Relaxed structures: Zr2MoGe2

Films of Zr2MoGe2 with (100) faces were cut to different thicknesses. Each has the bulk's composition, and bare surfaces. Indices refer to the conventional cell of the ordered crystal (P4/mbm). The in-plane lattice was held at the bulk's, and all atoms relaxed.

The (100) surface of Zr2MoGe2 (P4/mbm), 6.8 Å film, relaxed in r2SCAN:
10
Lattice="6.8267 0 0 0 3.8319 0 0 0 18.7343" pbc="T T F"
Ge 0.929 1.916 6.554
Zr 5.388 0 6.667
Mo 3.402 1.916 7.689
Ge 6.015 1.916 8.53
Zr 1.333 0 8.72
Zr 4.747 0 10.014
Ge 2.602 1.916 10.205
Mo 6.815 1.916 11.045
Zr 1.975 0 12.067
Ge 4.342 1.916 12.181

The (100) surface of Zr2MoGe2 (P4/mbm), 6.8 Å film, relaxed in PBEsol:
10
Lattice="6.778 0 0 0 3.7941 0 0 0 18.7343" pbc="T T F"
Ge 0.931 1.897 6.548
Zr 5.318 0 6.69
Mo 3.384 1.897 7.707
Ge 5.981 1.897 8.533
Zr 1.331 0 8.722
Zr 4.72 0 10.013
Ge 2.592 1.897 10.202
Mo 6.773 1.897 11.028
Zr 1.929 0 12.044
Ge 4.32 1.897 12.186

The (100) surface of Zr2MoGe2 (P4/mbm), 13.6 Å film, relaxed in r2SCAN:
20
Lattice="6.8267 0 0 0 3.8319 0 0 0 25.5123" pbc="T T F"
Ge 0.904 1.916 6.503
Zr 5.359 0 6.622
Mo 3.388 1.916 7.65
Ge 6.008 1.916 8.483
Zr 1.292 0 8.684
Zr 4.693 0 9.902
Ge 2.544 1.916 10.127
Mo 0.015 1.916 11.036
Ge 4.312 1.916 11.957
Zr 2.204 0 12.185
Zr 5.618 0 13.327
Ge 0.899 1.916 13.555
Mo 3.429 1.916 14.476
Ge 5.958 1.916 15.385
Zr 1.28 0 15.61
Zr 4.705 0 16.828
Ge 2.594 1.916 17.029
Mo 6.802 1.916 17.862
Zr 1.946 0 18.89
Ge 4.317 1.916 19.01

The (100) surface of Zr2MoGe2 (P4/mbm), 13.6 Å film, relaxed in PBEsol:
20
Lattice="6.778 0 0 0 3.7941 0 0 0 25.5123" pbc="T T F"
Ge 0.9 1.897 6.531
Zr 5.295 0 6.667
Mo 3.374 1.897 7.696
Ge 5.97 1.897 8.515
Zr 1.279 0 8.711
Zr 4.654 0 9.919
Ge 2.519 1.897 10.149
Mo 0.016 1.897 11.051
Ge 4.29 1.897 11.965
Zr 2.204 0 12.195
Zr 5.593 0 13.317
Ge 0.901 1.897 13.548
Mo 3.405 1.897 14.462
Ge 5.908 1.897 15.364
Zr 1.265 0 15.594
Zr 4.668 0 16.801
Ge 2.581 1.897 16.997
Mo 6.763 1.897 17.816
Zr 1.906 0 18.845
Ge 4.289 1.897 18.982
